Relaxed structures: Si2CGe

One point defect at a time was put into Si2CGe: Si-on-C antisite (site 1 of 3); Ge-on-Si antisite (site 5 of 6); Ge vacancy (site 3 of 3). The perfect cell has 36 atoms. Its lattice was held, and the atoms relaxed.

A neutral Si-on-C antisite (site 1 of 3) in Si2CGe (P3m1), 36-atom cell, relaxed in PBE (GPAW):
{"group": "P31m", "cell": {"a": 6.031, "c": 17.838}, "sites": [["C", "2b", "1/3", "2/3", 0.3098], ["C", "3c", 0, 0.3294, 0.7826], ["C", "3c", 0, 0.3768, 0.4516], ["Ge", "1a", 0, 0, 0.6057], ["Ge", "1a", 0, 0, 0.9497], ["Ge", "2b", "1/3", "2/3", 0.6156], ["Ge", "2b", "1/3", "2/3", 0.9423], ["Ge", "3c", 0, 0.3479, 0.1367], ["Si", "1a", 0, 0, 0.1854], ["Si", "1a", 0, 0, 0.3143], ["Si", "1a", 0, 0, 0.4669], ["Si", "1a", 0, 0, 0.8139], ["Si", "2b", "1/3", "2/3", 0.2034], ["Si", "2b", "1/3", "2/3", 0.482], ["Si", "2b", "1/3", "2/3", 0.8093], ["Si", "3c", 0, 0.3244, 0.6751], ["Si", "3c", 0, 0.3422, 0.0051], ["Si", "3c", 0, 0.3825, 0.3452]]}

A neutral Ge-on-Si antisite (site 5 of 6) in Si2CGe (P3m1), 36-atom cell, relaxed in PBE (GPAW):
{"group": "P31m", "cell": {"a": 6.031, "c": 17.838}, "sites": [["C", "1a", 0, 0, 0.3091], ["C", "2b", "1/3", "2/3", 0.3104], ["C", "3c", 0, 0.332, 0.4476], ["C", "3c", 0, 0.3946, 0.7802], ["Ge", "1a", 0, 0, 0.6202], ["Ge", "1a", 0, 0, 0.8034], ["Ge", "1a", 0, 0, 0.9455], ["Ge", "2b", "1/3", "2/3", 0.6085], ["Ge", "2b", "1/3", "2/3", 0.9458], ["Ge", "3c", 0, 0.3349, 0.1409], ["Si", "1a", 0, 0, 0.202], ["Si", "1a", 0, 0, 0.4812], ["Si", "2b", "1/3", "2/3", 0.2034], ["Si", "2b", "1/3", "2/3", 0.4759], ["Si", "2b", "1/3", "2/3", 0.8097], ["Si", "3c", 0, 0.3314, 0.3407], ["Si", "3c", 0, 0.3327, 0.0083], ["Si", "3c", 0, 0.3487, 0.6761]]}

A neutral Ge vacancy (site 3 of 3) in Si2CGe (P3m1), 36-atom cell, relaxed in PBE (GPAW):
35
Lattice="0 6.0308 0 -5.2229 3.0154 0 0 0 17.8382" pbc="T T T"
Si -3.6 4.189 0.07
Si -5.139 6.854 0.07
Ge -1.765 7.025 2.077
Ge -3.533 4.015 2.493
Ge -0.033 3.984 2.493
Si -0.177 1.912 3.598
Si -1.778 5.159 3.561
Si -3.388 7.947 3.561
C -0.062 1.978 5.524
C -1.787 5.016 5.5
C -3.516 8.011 5.5
Si -3.53 3.993 6.054
Si -0.05 3.998 6.054
Si -1.792 7.01 6.087
C -3.533 3.991 7.987
C -0.054 3.996 7.987
C -1.799 7.006 8.014
Si -0.051 1.984 8.536
Si -1.797 4.99 8.546
Si -3.544 8.016 8.546
Ge -0.06 1.979 10.958
Ge -1.809 4.969 10.972
Ge -3.567 8.015 10.972
Si -3.561 3.99 12.135
Si -0.069 3.972 12.135
Si -1.814 6.997 12.075
C -1.829 6.988 13.979
C -3.572 3.982 14.054
C -0.081 3.967 14.054
Si -1.813 4.995 14.619
Si -3.547 8 14.619
Si -0.122 1.943 14.651
Si -0.563 1.688 17.028
Ge -3.147 1.979 17.044
Ge -1.604 5.336 17.044
